Relaxed structures: Ti2SiGe

In Ti2SiGe, one Ti atom in 16 (site 1 of 4) was replaced by Zr, Hf or Ta. All runs used one cell of 32 atoms, in which the atoms and the lattice relaxed.

Zr substituting for Ti (site 1 of 4) in Ti2SiGe (P21/m), 1 in 16, relaxed in PBEsol:
32
Lattice="-5.0248 3.6426 -0.4672 5.0248 3.6426 0.4672 3.7916 0 -12.9709" pbc="T T T"
Ti 5.122 1.816 -12.38
Ti 5.122 5.469 -12.38
Ge 2.635 1.823 -11.744
Ge 2.635 5.462 -11.744
Si 1.028 3.643 -11.296
Si 6.051 3.643 -10.829
Ti -1.415 3.643 -10.639
Ti 3.61 3.643 -10.168
Ti 0.996 1.822 -9.5
Ti 0.996 5.463 -9.5
Ge 3.585 1.819 -8.314
Ge 3.585 5.467 -8.314
Ge 1.887 3.643 -7.861
Ge 6.914 3.643 -7.398
Ti -0.551 3.643 -7.138
Ti 4.481 3.643 -6.695
Ti 1.874 1.82 -6.005
Ti 1.874 5.465 -6.005
Si -0.576 1.797 -5.369
Si -0.576 5.488 -5.369
Ge -2.204 3.643 -4.87
Ge 2.903 3.643 -4.413
Zr 0.37 3.643 -3.744
Ti 5.382 3.643 -3.264
Ti 2.837 1.829 -2.495
Ti 2.837 5.456 -2.495
Si 0.152 1.79 -1.886
Si 0.152 5.495 -1.886
Si -3.458 3.643 -1.671
Si 1.55 3.643 -1.186
Ti -1.126 3.643 -0.641
Ti 3.886 3.643 -0.162

Hf substituting for Ti (site 1 of 4) in Ti2SiGe (P21/m), 1 in 16, relaxed in PBEsol:
32
Lattice="-5.0197 3.641 -0.4652 5.0197 3.641 0.4652 3.7916 0 -12.9559" pbc="T T T"
Ti 5.121 1.816 -12.372
Ti 5.121 5.466 -12.372
Ge 2.636 1.822 -11.733
Ge 2.636 5.46 -11.733
Si 1.03 3.641 -11.285
Si 6.048 3.641 -10.82
Ti -1.411 3.641 -10.624
Ti 3.609 3.641 -10.156
Ti 0.998 1.821 -9.489
Ti 0.998 5.461 -9.489
Ge 3.585 1.818 -8.301
Ge 3.585 5.464 -8.301
Ge 1.889 3.641 -7.851
Ge 6.91 3.641 -7.385
Ti -0.544 3.641 -7.125
Ti 4.479 3.641 -6.678
Ti 1.872 1.822 -5.989
Ti 1.872 5.46 -5.989
Si -0.573 1.8 -5.353
Si -0.573 5.482 -5.353
Ge -2.197 3.641 -4.861
Ge 2.895 3.641 -4.402
Hf 0.37 3.641 -3.739
Ti 5.378 3.641 -3.263
Ti 2.834 1.826 -2.496
Ti 2.834 5.456 -2.496
Si 0.152 1.793 -1.892
Si 0.152 5.489 -1.892
Si -3.457 3.641 -1.672
Si 1.549 3.641 -1.192
Ti -1.125 3.641 -0.646
Ti 3.883 3.641 -0.17

Ta substituting for Ti (site 1 of 4) in Ti2SiGe (P21/m), 1 in 16, relaxed in PBEsol:
32
Lattice="-5.004 3.6387 -0.4582 5.004 3.6387 0.4582 3.7926 0 -12.8995" pbc="T T T"
Ti 5.113 1.818 -12.339
Ti 5.113 5.459 -12.339
Ge 2.635 1.821 -11.695
Ge 2.635 5.456 -11.695
Si 1.031 3.639 -11.24
Si 6.036 3.639 -10.785
Ti -1.402 3.639 -10.574
Ti 3.606 3.639 -10.114
Ti 1.008 1.818 -9.444
Ti 1.008 5.46 -9.444
Ge 3.589 1.817 -8.256
Ge 3.589 5.46 -8.256
Ge 1.896 3.639 -7.811
Ge 6.898 3.639 -7.345
Ti -0.526 3.639 -7.072
Ti 4.476 3.639 -6.62
Ti 1.879 1.827 -5.939
Ti 1.879 5.45 -5.939
Si -0.558 1.813 -5.296
Si -0.558 5.465 -5.296
Ge -2.172 3.639 -4.83
Ge 2.874 3.639 -4.36
Ta 0.372 3.639 -3.715
Ti 5.373 3.639 -3.252
Ti 2.821 1.816 -2.495
Ti 2.821 5.462 -2.495
Si 0.151 1.807 -1.909
Si 0.151 5.471 -1.909
Si -3.459 3.639 -1.675
Si 1.54 3.639 -1.209
Ti -1.127 3.639 -0.667
Ti 3.871 3.639 -0.204
